Relaxed structures: CaZnSi

Films of CaZnSi with (11-20) faces were cut to different thicknesses. Each has the bulk's composition, and bare surfaces. Indices refer to the conventional cell of the ordered crystal (P63/mmc). The in-plane lattice was held at the bulk's, and all atoms relaxed.

CaZnSi (P63/mmc), relaxed in r2SCAN+rVV10 (our DFT code):
{"group": "P6_3/mmc", "cell": {"a": 4.187, "c": 8.216}, "sites": [["Ca", "2a", 0, 0, 0], ["Si", "2d", "1/3", "2/3", 0.75], ["Zn", "2c", "1/3", "2/3", 0.25]]}

The (11-20) surface of CaZnSi (P63/mmc), 4.2 Å film, relaxed in r2SCAN (our DFT code):
12
Lattice="8.2833 0 0 0 7.2664 0 0 0 15.0896" pbc="T T F"
Si 2.057 1.365 6.545
Si 6.198 5.902 6.545
Zn 6.198 0.978 6.598
Ca 4.128 3.633 6.612
Ca 8.269 3.633 6.612
Zn 2.057 6.288 6.598
Ca 4.128 0 8.478
Ca 8.269 0 8.478
Si 6.198 2.268 8.545
Zn 2.057 2.655 8.492
Zn 6.198 4.611 8.492
Si 2.057 4.998 8.545

The (11-20) surface of CaZnSi (P63/mmc), 4.2 Å film, relaxed in PBEsol (our DFT code):
12
Lattice="8.0814 0 0 0 7.2387 0 0 0 15.0896" pbc="T T F"
Si 2.007 1.351 6.548
Si 6.047 5.887 6.548
Zn 6.047 1 6.558
Ca 4.027 3.619 6.615
Ca 8.068 3.619 6.615
Zn 2.007 6.239 6.558
Ca 4.027 0 8.474
Ca 8.068 0 8.474
Si 6.047 2.268 8.542
Zn 2.007 2.619 8.532
Zn 6.047 4.62 8.532
Si 2.007 4.971 8.542

The (11-20) surface of CaZnSi (P63/mmc), 4.2 Å film, relaxed in r2SCAN+rVV10 (our DFT code):
12
Lattice="8.2194 0 0 0 7.2524 0 0 0 15.0896" pbc="T T F"
Si 2.041 1.356 6.541
Si 6.151 5.897 6.541
Zn 6.151 0.986 6.596
Ca 4.096 3.626 6.604
Ca 8.205 3.626 6.604
Zn 2.041 6.267 6.596
Ca 4.096 0 8.485
Ca 8.205 0 8.485
Si 6.151 2.27 8.549
Zn 2.041 2.641 8.494
Zn 6.151 4.612 8.494
Si 2.041 4.982 8.549

The (11-20) surface of CaZnSi (P63/mmc), 4.2 Å film, relaxed in LDA (SIESTA):
12
Lattice="7.8216 0 0 0 7.2174 0 0 0 15.0896" pbc="T T F"
Si 1.942 1.318 6.5
Si 5.853 5.899 6.5
Zn 5.853 1.045 6.569
Ca 3.898 3.609 6.628
Ca 7.808 3.609 6.628
Zn 1.942 6.172 6.569
Ca 3.898 0 8.462
Ca 7.808 0 8.462
Zn 1.942 2.563 8.52
Zn 5.853 4.654 8.52
Si 5.853 2.29 8.59
Si 1.942 4.927 8.59

The (11-20) surface of CaZnSi (P63/mmc), 6.3 Å film, relaxed in r2SCAN (our DFT code):
18
Lattice="8.2833 0 0 0 7.2664 0 0 0 17.1793" pbc="T T F"
Si 2.057 1.458 6.331
Si 6.198 5.808 6.331
Ca 4.128 3.633 6.554
Ca 8.269 3.633 6.554
Zn 6.198 0.855 6.653
Zn 2.057 6.411 6.653
Ca 4.128 0 8.59
Ca 8.269 0 8.59
Zn 2.057 2.311 8.59
Si 6.198 2.451 8.59
Si 2.057 4.815 8.59
Zn 6.198 4.956 8.59
Zn 6.198 0.855 10.526
Zn 2.057 6.411 10.526
Ca 4.128 3.633 10.625
Ca 8.269 3.633 10.625
Si 2.057 1.458 10.848
Si 6.198 5.808 10.848

The (11-20) surface of CaZnSi (P63/mmc), 6.3 Å film, relaxed in PBEsol (our DFT code):
18
Lattice="8.0814 0 0 0 7.2387 0 0 0 17.1793" pbc="T T F"
Si 2.007 1.406 6.337
Si 6.047 5.833 6.337
Ca 4.027 3.619 6.527
Ca 8.068 3.619 6.527
Zn 6.047 0.936 6.597
Zn 2.007 6.303 6.597
Ca 4.027 0 8.59
Ca 8.068 0 8.59
Zn 2.007 2.299 8.59
Si 6.047 2.449 8.59
Si 2.007 4.79 8.59
Zn 6.047 4.939 8.59
Zn 6.047 0.936 10.582
Zn 2.007 6.303 10.582
Ca 4.027 3.619 10.652
Ca 8.068 3.619 10.652
Si 2.007 1.406 10.842
Si 6.047 5.833 10.842

The (11-20) surface of CaZnSi (P63/mmc), 6.3 Å film, relaxed in r2SCAN+rVV10 (our DFT code):
18
Lattice="8.2194 0 0 0 7.2524 0 0 0 17.1793" pbc="T T F"
Si 2.041 1.437 6.337
Si 6.151 5.815 6.337
Ca 4.096 3.626 6.545
Ca 8.205 3.626 6.545
Zn 6.151 0.879 6.646
Zn 2.041 6.373 6.646
Ca 4.096 0 8.59
Ca 8.205 0 8.59
Zn 2.041 2.306 8.59
Si 6.151 2.453 8.59
Si 2.041 4.8 8.59
Zn 6.151 4.946 8.59
Zn 6.151 0.879 10.533
Zn 2.041 6.373 10.533
Ca 4.096 3.626 10.635
Ca 8.205 3.626 10.635
Si 2.041 1.437 10.842
Si 6.151 5.815 10.842

The (11-20) surface of CaZnSi (P63/mmc), 6.3 Å film, relaxed in LDA (SIESTA):
18
Lattice="7.8216 0 0 0 7.2174 0 0 0 17.1793" pbc="T T F"
Si 1.942 1.364 6.337
Si 5.853 5.853 6.337
Ca 3.898 3.609 6.528
Ca 7.808 3.609 6.528
Zn 5.853 0.982 6.601
Zn 1.942 6.235 6.601
Ca 3.898 0 8.59
Ca 7.808 0 8.59
Zn 1.942 2.282 8.59
Si 5.853 2.455 8.59
Si 1.942 4.763 8.59
Zn 5.853 4.936 8.59
Zn 5.853 0.982 10.578
Zn 1.942 6.235 10.578
Ca 3.898 3.609 10.651
Ca 7.808 3.609 10.651
Si 1.942 1.364 10.842
Si 5.853 5.853 10.842

The (11-20) surface of CaZnSi (P63/mmc), 8.4 Å film, relaxed in r2SCAN (our DFT code):
24
Lattice="8.2833 0 0 0 7.2664 0 0 0 19.2689" pbc="T T F"
Si 2.057 1.42 6.439
Si 6.198 5.846 6.439
Ca 4.128 3.633 6.568
Ca 8.269 3.633 6.568
Zn 6.198 0.883 6.678
Zn 2.057 6.383 6.678
Si 6.198 2.436 8.519
Si 2.057 4.83 8.519
Ca 4.128 0 8.645
Ca 8.269 0 8.645
Zn 2.057 2.396 8.613
Zn 6.198 4.871 8.613
Ca 4.128 3.633 10.624
Ca 8.269 3.633 10.624
Zn 6.198 1.237 10.656
Zn 2.057 6.029 10.656
Si 2.057 1.197 10.75
Si 6.198 6.069 10.75
Zn 2.057 2.75 12.591
Zn 6.198 4.516 12.591
Ca 4.128 0 12.701
Ca 8.269 0 12.701
Si 6.198 2.213 12.83
Si 2.057 5.053 12.83

The (11-20) surface of CaZnSi (P63/mmc), 8.4 Å film, relaxed in PBEsol (our DFT code):
24
Lattice="8.0814 0 0 0 7.2387 0 0 0 19.2689" pbc="T T F"
Si 2.007 1.402 6.443
Si 6.047 5.837 6.443
Ca 4.027 3.619 6.579
Ca 8.068 3.619 6.579
Zn 6.047 0.911 6.656
Zn 2.007 6.328 6.656
Si 6.047 2.436 8.526
Si 2.007 4.803 8.526
Ca 4.027 0 8.641
Ca 8.068 0 8.641
Zn 2.007 2.38 8.62
Zn 6.047 4.859 8.62
Zn 6.047 1.24 10.649
Ca 4.027 3.619 10.628
Ca 8.068 3.619 10.628
Zn 2.007 5.999 10.649
Si 2.007 1.183 10.743
Si 6.047 6.055 10.743
Zn 2.007 2.708 12.613
Zn 6.047 4.53 12.613
Ca 4.027 0 12.69
Ca 8.068 0 12.69
Si 6.047 2.218 12.826
Si 2.007 5.021 12.826

The (11-20) surface of CaZnSi (P63/mmc), 8.4 Å film, relaxed in r2SCAN+rVV10 (our DFT code):
24
Lattice="8.2194 0 0 0 7.2524 0 0 0 19.2689" pbc="T T F"
Si 2.041 1.409 6.442
Si 6.151 5.843 6.442
Ca 4.096 3.626 6.565
Ca 8.205 3.626 6.565
Zn 6.151 0.893 6.676
Zn 2.041 6.359 6.676
Si 6.151 2.435 8.524
Si 2.041 4.817 8.524
Ca 4.096 0 8.645
Ca 8.205 0 8.645
Zn 2.041 2.389 8.614
Zn 6.151 4.863 8.614
Ca 4.096 3.626 10.624
Ca 8.205 3.626 10.624
Si 2.041 1.191 10.745
Zn 6.151 1.237 10.655
Zn 2.041 6.016 10.655
Si 6.151 6.061 10.745
Zn 2.041 2.733 12.593
Zn 6.151 4.52 12.593
Ca 4.096 0 12.704
Ca 8.205 0 12.704
Si 6.151 2.217 12.827
Si 2.041 5.035 12.827

The (11-20) surface of CaZnSi (P63/mmc), 8.4 Å film, relaxed in LDA (SIESTA):
24
Lattice="7.8216 0 0 0 7.2174 0 0 0 19.2689" pbc="T T F"
Si 1.942 1.38 6.43
Si 5.853 5.838 6.43
Ca 3.898 3.609 6.602
Ca 7.808 3.609 6.602
Zn 5.853 0.936 6.663
Zn 1.942 6.281 6.663
Si 5.853 2.44 8.543
Si 1.942 4.778 8.543
Ca 3.898 0 8.629
Ca 7.808 0 8.629
Zn 1.942 2.361 8.618
Zn 5.853 4.856 8.618
Ca 3.898 3.609 10.639
Ca 7.808 3.609 10.639
Si 1.942 1.169 10.726
Zn 5.853 1.248 10.651
Zn 1.942 5.97 10.651
Si 5.853 6.048 10.726
Zn 1.942 2.673 12.606
Zn 5.853 4.545 12.606
Ca 3.898 0 12.667
Ca 7.808 0 12.667
Si 5.853 2.229 12.839
Si 1.942 4.988 12.839

The (11-20) surface of CaZnSi (P63/mmc), 10.4 Å film, relaxed in r2SCAN (our DFT code):
30
Lattice="8.2833 0 0 0 7.2664 0 0 0 21.3585" pbc="T T F"
Si 2.057 1.434 6.362
Si 6.198 5.832 6.362
Ca 4.128 3.633 6.549
Ca 8.269 3.633 6.549
Zn 6.198 0.862 6.68
Zn 2.057 6.404 6.68
Ca 4.128 0 8.628
Ca 8.269 0 8.628
Zn 2.057 2.367 8.563
Si 6.198 2.451 8.553
Si 2.057 4.816 8.553
Zn 6.198 4.899 8.563
Si 2.057 1.233 10.679
Zn 6.198 1.183 10.679
Ca 4.128 3.633 10.679
Ca 8.269 3.633 10.679
Si 6.198 6.033 10.679
Zn 2.057 6.083 10.679
Ca 4.128 0 12.731
Ca 8.269 0 12.731
Zn 2.057 2.367 12.796
Si 6.198 2.451 12.806
Si 2.057 4.816 12.806
Zn 6.198 4.899 12.796
Zn 6.198 0.862 14.678
Zn 2.057 6.404 14.678
Ca 4.128 3.633 14.809
Ca 8.269 3.633 14.809
Si 2.057 1.434 14.996
Si 6.198 5.832 14.996

The (11-20) surface of CaZnSi (P63/mmc), 10.4 Å film, relaxed in PBEsol (our DFT code):
30
Lattice="8.0814 0 0 0 7.2387 0 0 0 21.3585" pbc="T T F"
Si 2.007 1.412 6.37
Si 6.047 5.827 6.37
Ca 4.027 3.619 6.555
Ca 8.068 3.619 6.555
Zn 6.047 0.897 6.656
Zn 2.007 6.341 6.656
Ca 4.027 0 8.628
Ca 8.068 0 8.628
Zn 2.007 2.353 8.571
Si 6.047 2.449 8.559
Si 2.007 4.79 8.559
Zn 6.047 4.885 8.571
Si 2.007 1.222 10.679
Zn 6.047 1.189 10.679
Ca 4.027 3.619 10.679
Ca 8.068 3.619 10.679
Si 6.047 6.017 10.679
Zn 2.007 6.05 10.679
Ca 4.027 0 12.73
Ca 8.068 0 12.73
Zn 2.007 2.353 12.788
Si 6.047 2.449 12.8
Si 2.007 4.79 12.8
Zn 6.047 4.885 12.788
Zn 6.047 0.897 14.702
Zn 2.007 6.341 14.702
Ca 4.027 3.619 14.803
Ca 8.068 3.619 14.803
Si 2.007 1.412 14.989
Si 6.047 5.827 14.989

The (11-20) surface of CaZnSi (P63/mmc), 10.4 Å film, relaxed in r2SCAN+rVV10 (our DFT code):
30
Lattice="8.2194 0 0 0 7.2524 0 0 0 21.3585" pbc="T T F"
Si 2.041 1.422 6.37
Si 6.151 5.831 6.37
Ca 4.096 3.626 6.547
Ca 8.205 3.626 6.547
Zn 6.151 0.874 6.68
Zn 2.041 6.378 6.68
Ca 4.096 0 8.629
Ca 8.205 0 8.629
Zn 2.041 2.362 8.567
Si 6.151 2.449 8.558
Si 2.041 4.803 8.558
Zn 6.151 4.89 8.567
Si 2.041 1.228 10.679
Zn 6.151 1.184 10.679
Ca 4.096 3.626 10.679
Ca 8.205 3.626 10.679
Si 6.151 6.024 10.679
Zn 2.041 6.068 10.679
Ca 4.096 0 12.729
Ca 8.205 0 12.729
Zn 2.041 2.362 12.791
Si 6.151 2.449 12.8
Si 2.041 4.803 12.8
Zn 6.151 4.89 12.791
Zn 6.151 0.874 14.679
Zn 2.041 6.378 14.679
Ca 4.096 3.626 14.812
Ca 8.205 3.626 14.812
Si 2.041 1.422 14.989
Si 6.151 5.831 14.989

The (11-20) surface of CaZnSi (P63/mmc), 10.4 Å film, relaxed in LDA (SIESTA):
30
Lattice="7.8216 0 0 0 7.2174 0 0 0 21.3585" pbc="T T F"
Si 1.942 1.376 6.364
Si 5.853 5.842 6.364
Ca 3.898 3.609 6.561
Ca 7.808 3.609 6.561
Zn 5.853 0.94 6.658
Zn 1.942 6.277 6.658
Ca 3.898 0 8.625
Ca 7.808 0 8.625
Zn 1.942 2.338 8.569
Si 5.853 2.447 8.57
Si 1.942 4.77 8.57
Zn 5.853 4.879 8.569
Si 1.942 1.219 10.679
Zn 5.853 1.186 10.679
Ca 3.898 3.609 10.679
Ca 7.808 3.609 10.679
Zn 1.942 6.032 10.679
Si 5.853 5.998 10.679
Ca 3.898 0 12.734
Ca 7.808 0 12.734
Zn 1.942 2.338 12.79
Si 5.853 2.447 12.788
Si 1.942 4.77 12.788
Zn 5.853 4.879 12.79
Zn 5.853 0.94 14.701
Zn 1.942 6.277 14.701
Ca 3.898 3.609 14.798
Ca 7.808 3.609 14.798
Si 1.942 1.376 14.994
Si 5.853 5.842 14.994
